Relaxed structures from a DFT study of Si on Y's site in Y3Al5O12 (Ia-3d)

They can include metastable forms and reference structures, such as a clean host or a free molecule. Learned potentials proposed many of the starting structures, and made any amorphous part.

A periodic cell (Al40O96SiY23, charge -1), relaxed in r2SCAN:
160
Lattice="0 0 -12.0104 0 12.0104 0 12.0104 0 0" pbc="T T T"
Al 12.005 0.001 -11.991
Al 9.014 1.499 -12.009
Al 2.997 4.477 -11.99
Al 5.999 5.998 -12.005
Y 2.99 7.497 -11.995
Y 9.018 10.516 -11.997
Al 5.995 12.009 -11.994
O 0.588 7.776 -11.674
O 5.365 1.781 -11.61
O 6.607 4.206 -11.636
O 11.39 10.214 -11.646
O 1.769 11.644 -11.611
O 7.787 0.377 -11.399
O 4.219 5.613 -11.405
O 10.214 6.374 -11.411
O 9.57 2.668 -10.804
O 2.412 3.331 -10.761
O 8.384 8.637 -10.799
O 3.617 9.377 -10.8
Y 11.979 2.937 -10.526
Al 6.005 2.995 -10.5
Y 5.991 9.011 -10.5
Al 12.002 8.986 -10.521
O 11.46 0.713 -10.349
O 0.37 5.406 -10.228
O 6.375 6.594 -10.221
O 5.616 11.424 -10.209
O 8.643 4.792 -9.601
O 2.674 7.182 -9.634
O 9.38 10.797 -9.613
O 3.283 1.194 -9.373
O 7.215 2.401 -9.364
O 4.795 3.602 -9.367
O 10.76 8.4 -9.393
O 1.22 9.396 -9.385
Y 7.53 0.002 -9.008
Al 10.573 0.002 -9.022
Al 9.008 2.997 -9.009
Al 3.037 3.066 -8.974
Al 1.501 6.019 -9.016
Y 4.51 6.021 -8.999
Al 7.509 6.001 -9
Y 10.513 6.026 -9.014
Al 2.978 9.022 -9.005
Al 8.999 9.015 -9.008
Al 4.49 11.951 -8.95
Si 1.678 0.507 -8.673
O 1.249 2.377 -8.56
O 10.809 3.6 -8.646
O 4.801 8.363 -8.635
O 7.205 9.622 -8.642
O 9.384 1.222 -8.41
O 2.628 4.8 -8.39
O 8.628 7.22 -8.399
O 3.475 10.702 -8.306
O 5.644 0.604 -7.776
O 6.379 5.396 -7.782
O 0.368 6.594 -7.797
O 11.464 11.354 -7.673
Y 0.015 9.097 -7.556
Y 6.019 3.007 -7.492
Al 11.987 3.022 -7.482
Al 6.001 9.004 -7.503
O 3.643 2.688 -7.181
O 8.407 3.376 -7.216
O 2.394 8.614 -7.201
O 9.568 9.357 -7.215
O 1.829 0.479 -6.727
O 10.224 5.638 -6.612
O 4.222 6.373 -6.591
O 7.8 11.65 -6.603
O 11.39 1.795 -6.37
O 0.607 4.223 -6.363
O 6.608 7.788 -6.369
O 5.435 10.219 -6.349
Y 3.006 10.502 -6.054
Al 3.051 1.54 -5.98
Y 9.01 1.499 -6.01
Y 3.01 4.525 -5.977
Al 9.009 4.511 -6.003
Al 0.003 6.029 -6.016
Al 6.011 6.008 -5.996
Al 3.006 7.508 -5.99
Y 9.017 7.515 -6.009
Al 9.011 10.51 -6.004
Al 6.016 12.007 -5.996
Al 11.957 12.002 -6.02
O 11.418 7.816 -5.659
O 6.611 1.793 -5.626
O 5.412 4.225 -5.617
O 0.645 10.262 -5.626
O 4.216 0.366 -5.394
O 7.794 5.637 -5.393
O 1.79 6.376 -5.385
O 10.195 11.646 -5.338
O 2.404 2.644 -4.776
O 9.607 3.376 -4.79
O 3.619 8.649 -4.79
O 8.396 9.378 -4.786
Al 6.009 3.005 -4.491
Y 12.008 3.005 -4.502
Al 0.014 9.023 -4.523
Y 6.012 9.008 -4.496
O 0.391 0.617 -4.252
O 11.639 5.411 -4.227
O 5.639 6.61 -4.206
O 6.37 11.417 -4.202
O 8.623 1.229 -3.598
O 3.375 4.788 -3.599
O 9.372 7.22 -3.609
O 2.641 10.795 -3.592
O 4.789 2.397 -3.366
O 7.215 3.614 -3.358
O 1.219 8.405 -3.385
O 10.794 9.599 -3.388
Al 7.504 0.008 -2.989
Y 10.502 -0.001 -3.007
Al 3 3.003 -2.99
Al 9.001 3.004 -2.999
Y 1.498 6.012 -2.998
Al 4.506 6.001 -2.994
Y 7.507 6.008 -2.997
Al 10.507 6.008 -3.011
Al 3.006 9.006 -3.004
Al 9.008 9.01 -3.004
Al 1.491 12.003 -3.01
Y 4.499 11.999 -2.987
O 10.793 2.411 -2.646
O 1.209 3.622 -2.642
O 7.222 8.398 -2.622
O 4.797 9.608 -2.627
O 2.624 1.213 -2.405
O 9.376 4.794 -2.402
O 3.371 7.213 -2.403
O 8.63 10.791 -2.404
O 6.372 0.614 -1.772
O 5.635 5.39 -1.781
O 11.641 6.594 -1.795
O 0.328 11.39 -1.834
Y 5.996 2.989 -1.488
Al 12.001 3.021 -1.513
Y 0.003 9.019 -1.509
Al 6.007 9.005 -1.49
O 8.399 2.636 -1.214
O 3.591 3.356 -1.208
O 9.609 8.638 -1.216
O 2.407 9.345 -1.224
O 10.196 0.367 -0.663
O 1.787 5.61 -0.596
O 7.785 6.374 -0.604
O 4.231 11.629 -0.605
O 0.607 1.809 -0.407
O 11.391 4.211 -0.361
O 5.398 7.784 -0.364
O 6.606 10.223 -0.359
Y 2.943 1.453 -0.015
Y 9.003 4.506 0.001
Al 12.006 5.997 -0.001
Al 9 7.51 0
Al 2.994 10.496 -0.013

A periodic cell (Al40O96SiY23, atomic moments summing to 0.7 μB), relaxed in r2SCAN:
160
Lattice="0 0 -12.0104 0 12.0104 0 12.0104 0 0" pbc="T T T"
Al 2.998 4.474 -11.982
Al 6.001 5.998 -12.007
Y 2.995 7.495 -11.999
Y 9.021 10.515 -12.005
Al 0.013 12.009 -11.988
Al 5.988 12.007 -11.998
O 0.593 7.776 -11.679
O 11.395 10.218 -11.654
O 5.354 1.775 -11.605
O 6.611 4.205 -11.637
O 1.781 11.645 -11.585
O 7.78 0.375 -11.397
O 4.22 5.609 -11.395
O 10.217 6.375 -11.414
O 9.586 2.653 -10.804
O 8.396 8.645 -10.8
O 3.618 9.377 -10.8
O 2.415 3.311 -10.747
Y 11.978 2.948 -10.543
Al 6.016 2.987 -10.507
Y 5.994 9.008 -10.508
Al 12.003 8.988 -10.532
O 11.578 0.707 -10.307
O 0.372 5.399 -10.232
O 6.374 6.604 -10.218
O 5.594 11.423 -10.205
O 8.647 4.795 -9.604
O 2.676 7.187 -9.628
O 9.409 10.814 -9.608
O 7.226 2.397 -9.366
O 4.8 3.577 -9.372
O 10.769 8.401 -9.396
O 1.217 9.414 -9.397
O 3.192 1.153 -9.307
Y 7.529 0.007 -9.01
Al 10.596 0.024 -9.035
Al 9.014 2.999 -9.013
Al 3.058 3.085 -8.982
Al 1.499 6.022 -9.024
Y 4.514 6.033 -9.001
Al 7.515 6.009 -9.003
Y 10.516 6.033 -9.022
Al 2.967 9.027 -9.016
Al 9.014 9.025 -9.015
Al 4.474 11.932 -8.943
O 10.814 3.605 -8.656
O 4.792 8.402 -8.635
O 7.22 9.631 -8.645
Si 1.717 0.603 -8.515
O 1.202 2.289 -8.534
O 9.402 1.22 -8.406
O 2.614 4.787 -8.404
O 8.634 7.231 -8.398
O 3.356 10.754 -8.32
O 5.622 0.607 -7.782
O 6.382 5.397 -7.788
O 0.373 6.607 -7.803
O 11.669 11.47 -7.756
Y 0.034 9.082 -7.566
Y 6.035 3.022 -7.495
Al 11.953 3.024 -7.47
Al 6.011 9.012 -7.509
O 3.644 2.702 -7.193
O 8.414 3.379 -7.219
O 2.394 8.62 -7.202
O 9.609 9.395 -7.226
O 1.891 0.51 -6.798
O 10.23 5.641 -6.617
O 4.223 6.375 -6.605
O 7.786 11.656 -6.61
O 11.389 1.795 -6.351
O 0.609 4.223 -6.378
O 6.61 7.795 -6.377
O 5.416 10.226 -6.367
Al 6.011 0 -6.001
Y 8.992 1.51 -6.003
Al 3.098 1.565 -5.971
Y 3.011 4.536 -5.973
Al 9.012 4.519 -6.004
Al 0.005 6.034 -6.02
Al 6.016 6.013 -5.999
Al 3.007 7.507 -5.997
Y 9.026 7.521 -6.017
Y 3.015 10.486 -6.031
Al 8.989 10.512 -6.013
Al 11.92 12.003 -5.998
O 11.423 7.823 -5.665
O 6.602 1.797 -5.633
O 5.412 4.23 -5.621
O 0.637 10.28 -5.644
O 4.214 0.361 -5.389
O 7.799 5.647 -5.399
O 1.792 6.376 -5.393
O 10.193 11.643 -5.384
O 2.405 2.643 -4.784
O 9.608 3.382 -4.792
O 3.621 8.646 -4.795
O 8.391 9.38 -4.796
Al 6.009 3.013 -4.492
Y 12.006 3.023 -4.499
Al 0.013 9.033 -4.53
Y 6.013 9.007 -4.5
O 0.4 0.609 -4.269
O 11.641 5.413 -4.234
O 5.639 6.613 -4.21
O 6.373 11.417 -4.211
O 8.628 1.228 -3.61
O 3.376 4.79 -3.606
O 9.377 7.226 -3.617
O 2.641 10.794 -3.607
O 4.787 2.401 -3.372
O 7.217 3.615 -3.36
O 1.219 8.412 -3.396
O 10.794 9.616 -3.397
Al 7.504 0.011 -2.994
Y 10.502 0.004 -2.998
Al 3.001 3.009 -2.994
Al 9.002 3.009 -3.002
Y 1.499 6.013 -3.002
Al 4.508 6.003 -2.995
Y 7.509 6.012 -2.998
Al 10.509 6.011 -3.016
Al 3.006 9.004 -3.004
Al 9.01 9.013 -3.009
Al 1.495 12.001 -3.017
Y 4.505 11.995 -2.987
O 10.794 2.406 -2.652
O 1.21 3.623 -2.649
O 7.223 8.404 -2.629
O 4.796 9.609 -2.634
O 2.626 1.214 -2.411
O 9.379 4.796 -2.404
O 3.369 7.213 -2.405
O 8.637 10.8 -2.405
O 6.373 0.617 -1.776
O 5.635 5.391 -1.782
O 11.646 6.596 -1.8
O 0.335 11.401 -1.833
Y 5.996 2.994 -1.492
Al 12.001 3.022 -1.52
Y 0.003 9.019 -1.517
Al 6.005 9.005 -1.494
O 8.399 2.636 -1.218
O 3.588 3.36 -1.21
O 9.613 8.641 -1.223
O 2.406 9.348 -1.227
O 10.209 0.373 -0.636
O 1.789 5.604 -0.592
O 7.786 6.375 -0.603
O 4.227 11.63 -0.617
O 0.612 1.811 -0.414
O 11.389 4.21 -0.367
O 5.398 7.783 -0.367
O 6.601 10.225 -0.36
Y 2.934 1.451 -0.054
Al 9.005 1.5 -0.002
Y 9.003 4.509 -0.003
Al 12.008 5.999 -0.006
Al 9.004 7.513 -0.004
Al 2.996 10.495 -0.013

A periodic cell (Al20O48SiY11, charge -1), relaxed in r2SCAN:
80
Lattice="6.0052 6.0052 -6.0052 6.0052 6.0052 6.0052 6.0052 -6.0052 -6.0052" pbc="T T T"
O 11.483 0.699 -10.34
Al 10.598 -0.003 -9.016
Al 9.024 2.991 -9.005
O 13.254 2.514 -8.594
O 9.402 1.208 -8.409
Al 12.008 3.032 -7.488
O 8.424 3.342 -7.226
O 7.811 -0.385 -6.595
O 6.62 -4.204 -6.413
O 11.409 1.795 -6.371
O 12.617 4.235 -6.345
Al 9.029 -1.521 -5.995
Al 6.02 -0.012 -5.992
Al 11.979 -0.01 -6.031
Y 9.012 1.489 -6.001
Al 9.01 4.501 -6.025
Y 15.04 4.531 -5.978
Al 6.013 6.011 -5.979
O 6.603 1.777 -5.658
O 7.786 5.638 -5.585
O 13.814 6.389 -5.388
O 10.218 -0.38 -5.347
O 8.433 -2.666 -4.776
O 14.404 2.64 -4.789
O 9.617 3.385 -4.793
Y 6.016 -3.091 -4.487
Al 6.002 2.982 -4.505
Y 12.014 3.011 -4.499
O 6.384 -0.586 -4.209
O 12.406 0.614 -4.247
O 11.642 5.422 -4.209
O 8.68 1.195 -3.621
O 15.404 4.787 -3.601
O 4.764 2.387 -3.384
O 7.222 3.406 -3.362
O 9.308 7.181 -3.423
O 13.232 8.401 -3.366
Al 9.004 -2.957 -2.971
Y 4.514 0.003 -2.992
Al 7.521 0.018 -3
Y 10.519 0.006 -3.005
Al 3.006 3.006 -2.996
Al 8.974 3.003 -3.01
Al 10.537 5.982 -2.969
Y 13.563 6.01 -2.996
Si 7.852 6.201 -2.711
O 4.793 -2.395 -2.628
O 10.793 2.447 -2.641
O 13.224 3.626 -2.642
O 8.661 -1.189 -2.39
O 2.627 1.209 -2.404
O 9.335 4.835 -2.363
O 6.389 0.604 -1.78
O 11.668 6.591 -1.775
O 5.491 5.322 -1.677
Al 12.013 3.025 -1.502
Y 6.011 3.069 -1.53
Y 12.031 9.024 -1.497
O 8.432 2.641 -1.2
O 3.57 3.333 -1.208
O 9.647 8.679 -1.185
O 10.218 0.371 -0.659
O 7.833 6.425 -0.699
O 4.243 -0.375 -0.606
O 11.409 4.218 -0.351
Al 6.013 0.021 0.002
Y 2.957 1.465 -0.013
Al 9.039 1.505 0.007
Y 9.007 4.497 0.017
Al 9.039 7.536 0.009
O 5.393 1.796 0.379
O 6.648 4.235 0.395
O 11.408 10.218 0.378
O 10.218 6.374 0.607
O 9.588 2.669 1.216
Al 6.02 3.002 1.5
O 8.65 4.793 2.413
O 4.79 3.574 2.634
Al 7.505 5.999 2.999
O 6.347 5.379 4.177

A periodic cell (Al20O48SiY11, charge +1), relaxed in r2SCAN:
80
Lattice="6.0052 6.0052 -6.0052 6.0052 6.0052 6.0052 6.0052 -6.0052 -6.0052" pbc="T T T"
O 11.576 0.729 -10.414
Al 10.673 0.06 -9.109
Al 9.027 2.969 -9.013
Al 15.023 3.017 -8.991
O 13.181 2.152 -8.496
O 9.457 1.183 -8.409
Al 11.956 2.981 -7.467
O 8.431 3.322 -7.244
O 7.783 -0.407 -6.605
O 6.623 -4.193 -6.476
O 12.597 4.203 -6.369
O 11.384 1.772 -6.327
Al 9.001 -1.546 -6.007
Y 8.99 1.476 -6.012
Al 8.993 4.484 -6.028
Y 15.035 4.527 -5.988
Al 11.986 5.993 -5.997
Al 12.013 0.041 -5.942
O 6.584 1.756 -5.696
O 7.781 5.634 -5.587
O 10.257 -0.411 -5.495
O 13.793 6.352 -5.377
O 8.4 -2.697 -4.768
O 14.424 2.682 -4.758
O 9.571 3.376 -4.779
Y 6 -3.078 -4.55
Al 5.98 2.962 -4.542
Y 11.984 3.039 -4.491
O 6.375 -0.626 -4.228
O 12.391 0.611 -4.208
O 11.536 5.4 -4.194
O 8.683 1.13 -3.634
O 15.496 4.807 -3.558
O 4.766 2.356 -3.397
O 7.197 3.35 -3.398
O 13.233 8.395 -3.394
O 9.07 7.125 -3.347
Y 4.516 -0.025 -2.995
Al 7.499 -0.029 -3.018
Y 10.504 -0.039 -3.003
Al 8.914 2.942 -3.042
Al 3.033 3.025 -2.992
Al 10.395 5.952 -2.96
Y 13.539 5.998 -2.998
O 4.828 -2.426 -2.663
O 13.236 3.647 -2.653
O 10.735 2.532 -2.647
O 8.592 -1.28 -2.409
O 2.635 1.213 -2.4
O 8.949 5.032 -2.303
Si 7.737 6.448 -2.309
O 6.16 5.697 -2.055
O 6.397 0.594 -1.782
O 11.583 6.555 -1.802
Y 6.06 2.929 -1.561
Al 12 3.047 -1.533
Y 12.032 9.006 -1.521
O 8.415 2.626 -1.212
O 3.653 3.377 -1.225
O 9.637 8.657 -1.197
O 10.196 0.357 -0.695
O 4.229 -0.399 -0.628
O 7.865 6.546 -0.595
O 11.351 4.214 -0.382
Y 2.938 1.446 -0.071
Al 9.012 1.48 -0.009
Al 12.003 5.98 -0.004
Y 8.997 4.476 0.053
Al 9.136 7.587 0.105
O 6.598 4.258 0.31
O 5.38 1.765 0.382
O 11.393 10.209 0.352
O 10.227 6.346 0.642
O 9.584 2.634 1.203
Al 6.017 2.999 1.465
O 8.636 4.778 2.4
O 4.768 3.542 2.599
Al 7.512 5.996 3.021
O 6.341 5.357 4.17
Al 6.027 5.998 5.979

A periodic cell (Al20O48SiY11, charge +1), relaxed in HSE06:
80
Lattice="6.0052 6.0052 -6.0052 6.0052 6.0052 6.0052 6.0052 -6.0052 -6.0052" pbc="T T T"
O 12.071 0.71 -9.973
Al 10.623 0.051 -9.061
O 9.43 1.2 -8.459
O 13.149 2.413 -8.463
Al 11.875 3.107 -7.422
O 8.428 3.308 -7.249
O 7.79 -0.388 -6.619
O 6.599 -4.212 -6.381
O 11.376 1.81 -6.348
O 12.595 4.245 -6.32
Al 9.032 4.468 -6.051
Al 8.997 -1.537 -6.009
Al 11.998 0.019 -5.99
Y 8.984 1.482 -6.006
Y 15.044 4.518 -5.965
Al 11.977 6.014 -5.98
O 6.582 1.766 -5.69
O 7.819 5.617 -5.669
O 10.242 -0.4 -5.465
O 13.79 6.349 -5.359
O 8.417 -2.697 -4.752
O 14.432 2.645 -4.81
O 9.621 3.353 -4.808
Y 6.016 -2.951 -4.531
Al 6.021 2.976 -4.521
Y 11.986 3.021 -4.481
O 12.421 0.592 -4.281
O 6.374 -0.604 -4.227
O 11.528 5.449 -4.195
O 8.676 1.162 -3.652
O 15.489 4.821 -3.607
O 4.782 2.372 -3.395
O 7.228 3.407 -3.367
O 13.23 8.408 -3.407
O 8.845 6.947 -3.297
Al 9.008 -2.936 -2.96
Y 4.49 0.004 -3.03
Al 7.502 0.017 -3.013
Y 10.515 0.002 -3.043
Al 3.03 3.013 -3.016
Al 8.986 2.975 -3.009
Y 13.485 6.01 -3.01
Al 10.345 5.899 -2.934
O 4.788 -2.361 -2.664
O 10.828 2.304 -2.65
O 13.227 3.632 -2.661
Si 7.27 6.711 -2.555
O 8.635 -1.201 -2.392
O 2.615 1.217 -2.412
O 9.447 4.592 -2.268
O 5.945 5.675 -1.884
O 6.37 0.598 -1.794
O 11.566 6.602 -1.821
Y 6.077 2.915 -1.554
Al 12.007 2.994 -1.525
Y 12.027 9 -1.528
O 8.391 2.532 -1.185
O 3.625 3.381 -1.235
O 9.638 8.694 -1.228
O 7.837 6.521 -0.852
O 4.238 -0.388 -0.649
O 10.281 0.352 -0.466
O 11.437 4.201 -0.364
Al 0.097 -0.041 -0.067
Y 2.943 1.444 -0.088
Y 9.017 4.457 -0.08
Al 9.018 1.468 0.047
Al 11.993 5.999 -0.034
Al 9.064 7.549 -0.025
O 6.612 4.236 0.298
O 5.356 1.779 0.37
O 11.453 10.229 0.371
O 10.182 6.343 0.573
O 9.666 2.626 1.209
Al 6.012 3 1.455
O 8.641 4.782 2.376
O 4.76 3.512 2.594
Al 9.013 2.999 2.977
Al 7.514 5.988 2.971
O 6.326 5.373 4.126

A periodic cell (Al20O48SiY11, net moment 1 μB), relaxed in HSE06:
80
Lattice="6.0052 6.0052 -6.0052 6.0052 6.0052 6.0052 6.0052 -6.0052 -6.0052" pbc="T T T"
O 11.571 0.71 -10.318
Al 10.599 0.023 -9.04
O 13.21 2.284 -8.537
O 9.394 1.208 -8.425
Al 11.947 3.013 -7.469
O 8.422 3.341 -7.239
O 7.791 -0.388 -6.605
O 6.617 -4.191 -6.432
O 11.379 1.784 -6.352
O 12.603 4.217 -6.374
Al 8.983 -1.535 -5.991
Al 11.908 -0.02 -6.006
Y 8.98 1.493 -5.998
Al 9.006 4.503 -6.034
Y 15.039 4.54 -5.977
Al 6.029 6.01 -5.987
O 6.589 1.781 -5.685
O 7.8 5.659 -5.604
O 10.189 -0.398 -5.38
O 13.793 6.372 -5.395
O 8.411 -2.706 -4.761
O 14.41 2.653 -4.804
O 9.611 3.38 -4.809
Y 5.976 -3.07 -4.543
Al 6 2.986 -4.524
Y 11.991 3.022 -4.51
O 12.4 0.595 -4.273
O 6.373 -0.596 -4.227
O 11.595 5.429 -4.221
O 8.672 1.187 -3.634
O 15.415 4.81 -3.612
O 4.76 2.394 -3.397
O 7.212 3.404 -3.382
O 13.229 8.409 -3.393
O 9.199 7.156 -3.3
Al 9.067 -2.921 -2.991
Y 4.513 0.006 -3.015
Al 7.503 0.023 -3.021
Y 10.509 0.031 -3
Al 8.963 3.024 -3.019
Al 15.017 3.026 -3.015
Y 13.532 6.019 -3.014
Al 10.48 5.922 -2.948
O 4.819 -2.413 -2.664
O 10.799 2.404 -2.663
O 13.214 3.638 -2.669
Si 7.731 6.61 -2.507
O 8.621 -1.218 -2.421
O 2.62 1.218 -2.428
O 9.359 4.751 -2.322
O 6.375 0.607 -1.799
O 5.66 5.452 -1.756
O 11.64 6.588 -1.799
Y 6.031 3.06 -1.56
Al 12.005 3.023 -1.533
Y 12.045 9.038 -1.518
O 8.394 2.617 -1.205
O 3.577 3.374 -1.227
O 9.654 8.717 -1.202
O 7.893 6.516 -0.794
O 4.231 -0.374 -0.64
O 10.208 0.368 -0.645
O 11.406 4.204 -0.363
Y 2.947 1.463 -0.103
Al 5.99 0.022 -0.013
Al 9.008 1.496 -0.004
Y 9.016 4.483 -0.043
Al 12.016 5.994 -0.011
Al 9.107 7.58 0.019
O 5.372 1.803 0.359
O 6.638 4.255 0.351
O 11.413 10.226 0.362
O 10.209 6.362 0.596
O 9.597 2.662 1.186
Al 6.026 3.007 1.465
O 8.657 4.792 2.397
O 4.8 3.573 2.607
Al 9.015 2.991 2.985
Al 7.504 5.993 2.978
O 6.342 5.388 4.159

A periodic cell (Al20O48SiY11, charge -1), relaxed in HSE06:
80
Lattice="6.0052 6.0052 -6.0052 6.0052 6.0052 6.0052 6.0052 -6.0052 -6.0052" pbc="T T T"
Al 12.015 0.007 -11.997
O 11.468 0.718 -10.354
Al 10.578 0.005 -9.03
O 13.262 2.377 -8.569
O 9.38 1.214 -8.432
Al 11.99 3.021 -7.489
O 8.423 3.341 -7.236
O 7.808 -0.377 -6.605
O 6.612 -4.196 -6.422
O 11.391 1.793 -6.376
O 12.612 4.221 -6.364
Al 9.009 -1.523 -5.997
Al 6.016 -0.007 -6.012
Al 11.949 -0.016 -6.031
Y 9 1.492 -6.004
Al 9.004 4.505 -6.035
Y 15.038 4.539 -5.978
O 6.597 1.786 -5.68
O 7.785 5.654 -5.622
O 13.803 6.382 -5.395
O 10.195 -0.383 -5.345
O 8.418 -2.68 -4.771
O 14.402 2.653 -4.8
O 9.618 3.379 -4.814
Y 5.984 -3.071 -4.529
Al 6.007 2.985 -4.515
Y 11.997 3.013 -4.511
O 12.401 0.605 -4.264
O 6.372 -0.58 -4.222
O 11.622 5.437 -4.226
O 8.674 1.189 -3.633
O 15.387 4.798 -3.616
O 4.76 2.398 -3.393
O 7.22 3.397 -3.372
O 9.284 7.195 -3.365
O 13.224 8.412 -3.384
Al 9.051 -2.935 -2.985
Y 4.509 0.012 -3.014
Al 7.507 0.025 -3.014
Y 10.512 0.02 -3.014
Al 8.979 3.019 -3.013
Al 15.006 3.016 -3.008
Al 10.5 5.946 -2.96
Y 13.534 6.02 -3.015
O 4.819 -2.407 -2.658
O 10.816 2.374 -2.665
O 13.203 3.636 -2.667
Si 7.7 6.528 -2.668
O 8.634 -1.204 -2.413
O 2.621 1.214 -2.421
O 9.481 4.701 -2.318
O 6.371 0.599 -1.797
O 11.662 6.594 -1.795
O 5.458 5.34 -1.678
Y 6.017 3.085 -1.552
Al 12 3.022 -1.526
Y 12.035 9.035 -1.511
O 8.401 2.618 -1.207
O 3.546 3.338 -1.217
O 9.653 8.71 -1.185
O 10.198 0.364 -0.664
O 7.837 6.484 -0.734
O 4.232 -0.368 -0.628
O 11.43 4.205 -0.345
Y 2.949 1.469 -0.05
Y 9.009 4.505 -0.07
Al 5.999 0.026 -0.012
Al 9.021 1.505 -0.001
Al 9.055 7.557 0.007
O 5.383 1.811 0.353
O 6.65 4.246 0.366
O 11.409 10.221 0.369
O 10.212 6.372 0.588
O 9.585 2.689 1.184
Al 6.022 3.01 1.474
O 8.661 4.798 2.411
O 4.803 3.586 2.618
Al 9.015 2.998 2.984
Al 7.503 5.996 2.983
O 6.337 5.382 4.157

A periodic cell (Al20O48SiY11, charge +1), relaxed in DD-RSH-CAM:
80
Lattice="6.0052 6.0052 -6.0052 6.0052 6.0052 6.0052 6.0052 -6.0052 -6.0052" pbc="T T T"
O 12.081 0.734 -9.941
Al 10.634 0.067 -9.05
O 9.425 1.204 -8.472
O 13.147 2.425 -8.446
Al 11.871 3.111 -7.418
O 8.441 3.307 -7.248
O 7.791 -0.384 -6.603
O 6.588 -4.213 -6.389
O 11.38 1.821 -6.339
O 12.57 4.249 -6.313
Al 9.027 4.47 -6.053
Al 8.993 -1.538 -6.01
Al 11.991 0.016 -5.991
Y 8.982 1.486 -6.004
Y 15.053 4.52 -5.955
Al 11.972 6.01 -5.977
O 6.563 1.766 -5.694
O 7.811 5.62 -5.704
O 10.236 -0.4 -5.481
O 13.799 6.342 -5.367
O 8.425 -2.701 -4.752
O 14.455 2.652 -4.812
O 9.603 3.356 -4.812
Y 6.017 -2.962 -4.529
Al 6.022 2.975 -4.522
Y 11.977 3.029 -4.482
O 12.42 0.574 -4.288
O 6.37 -0.593 -4.224
O 11.523 5.465 -4.189
O 8.681 1.155 -3.644
O 15.503 4.83 -3.589
O 4.787 2.388 -3.389
O 7.23 3.372 -3.366
O 13.227 8.423 -3.403
O 8.828 6.933 -3.262
Y 10.516 0.007 -3.06
Al 9.017 -2.923 -2.959
Y 4.492 0.001 -3.032
Al 7.503 0.013 -3.017
Al 3.035 3.014 -3.017
Al 8.985 2.97 -3.012
Y 13.487 6.01 -3.012
Al 10.338 5.894 -2.929
O 4.792 -2.371 -2.663
O 10.836 2.304 -2.658
O 13.222 3.622 -2.669
Si 7.267 6.739 -2.526
O 8.641 -1.198 -2.411
O 2.615 1.211 -2.43
O 9.467 4.572 -2.276
O 5.949 5.719 -1.869
O 6.37 0.582 -1.8
O 11.565 6.583 -1.82
Y 6.09 2.89 -1.55
Al 12.005 2.993 -1.528
Y 12.026 8.996 -1.529
O 8.403 2.525 -1.181
O 3.594 3.371 -1.231
O 9.63 8.7 -1.228
O 7.84 6.529 -0.841
O 4.23 -0.382 -0.633
O 10.282 0.349 -0.445
O 11.453 4.192 -0.359
Y 2.93 1.448 -0.104
Y 9.018 4.453 -0.088
Al 11.991 5.996 -0.034
Al 9.065 7.55 -0.029
Al 9.021 1.466 0.053
O 6.599 4.229 0.291
O 5.385 1.776 0.363
O 11.473 10.228 0.365
O 10.175 6.338 0.557
O 9.649 2.633 1.206
Al 6.014 2.997 1.453
O 8.645 4.784 2.393
O 4.763 3.493 2.592
Al 9.013 3.001 2.977
Al 7.513 5.987 2.962
O 6.317 5.384 4.107
Al 6.104 5.958 5.901

A periodic cell (Al20O48SiY11, net moment 1 μB), relaxed in DD-RSH-CAM:
80
Lattice="6.0052 6.0052 -6.0052 6.0052 6.0052 6.0052 6.0052 -6.0052 -6.0052" pbc="T T T"
O 11.557 0.691 -10.311
Al 10.587 0.018 -9.031
O 13.206 2.302 -8.532
O 9.381 1.209 -8.443
Al 11.936 3.012 -7.464
O 8.438 3.339 -7.235
O 7.791 -0.386 -6.586
O 6.601 -4.196 -6.429
O 11.388 1.776 -6.352
O 12.577 4.21 -6.368
Al 8.974 -1.54 -5.991
Al 6.017 -0.014 -6.013
Al 11.852 -0.046 -5.994
Y 8.968 1.495 -5.99
Al 9.007 4.503 -6.032
Y 15.043 4.547 -5.964
Al 6.029 6.004 -5.973
O 6.577 1.789 -5.689
O 7.799 5.658 -5.622
O 10.163 -0.401 -5.369
O 13.795 6.37 -5.409
O 8.434 -2.723 -4.763
O 14.431 2.653 -4.809
O 9.603 3.374 -4.817
Y 5.962 -3.087 -4.543
Al 6.005 2.99 -4.522
Y 11.989 3.017 -4.506
O 12.391 0.573 -4.279
O 6.373 -0.581 -4.226
O 11.595 5.454 -4.223
O 8.669 1.19 -3.619
O 15.402 4.81 -3.603
O 4.763 2.412 -3.397
O 7.215 3.39 -3.381
O 13.227 8.424 -3.391
O 9.211 7.165 -3.249
Al 9.1 -2.893 -3.003
Y 4.514 0.003 -3.024
Al 7.502 0.022 -3.023
Y 10.511 0.051 -2.986
Al 8.966 3.024 -3.02
Al 15.015 3.029 -3.023
Y 13.527 6.02 -3.021
Al 10.489 5.915 -2.941
O 4.819 -2.431 -2.666
O 10.809 2.392 -2.665
O 13.203 3.624 -2.676
O 2.619 1.212 -2.451
Si 7.769 6.7 -2.482
O 8.632 -1.211 -2.446
O 9.417 4.711 -2.333
O 6.37 0.582 -1.804
O 11.649 6.567 -1.793
O 5.585 5.428 -1.72
Y 6.031 3.072 -1.562
Al 12.002 3.018 -1.534
Y 12.057 9.055 -1.515
O 8.403 2.616 -1.204
O 3.541 3.368 -1.229
O 9.655 8.739 -1.196
O 7.946 6.532 -0.822
O 4.222 -0.367 -0.631
O 10.201 0.366 -0.633
O 11.425 4.191 -0.352
Y 2.929 1.464 -0.138
Y 9.025 4.485 -0.067
Al 5.985 0.025 -0.018
Al 9.004 1.498 -0.005
Al 9.13 7.588 0.018
O 5.396 1.811 0.345
O 6.625 4.256 0.348
O 11.429 10.226 0.363
O 10.216 6.361 0.585
O 9.584 2.668 1.178
Al 6.033 3.005 1.46
O 8.661 4.793 2.409
O 4.815 3.557 2.606
Al 9.011 2.991 2.982
Al 7.502 5.987 2.967
O 6.343 5.398 4.155
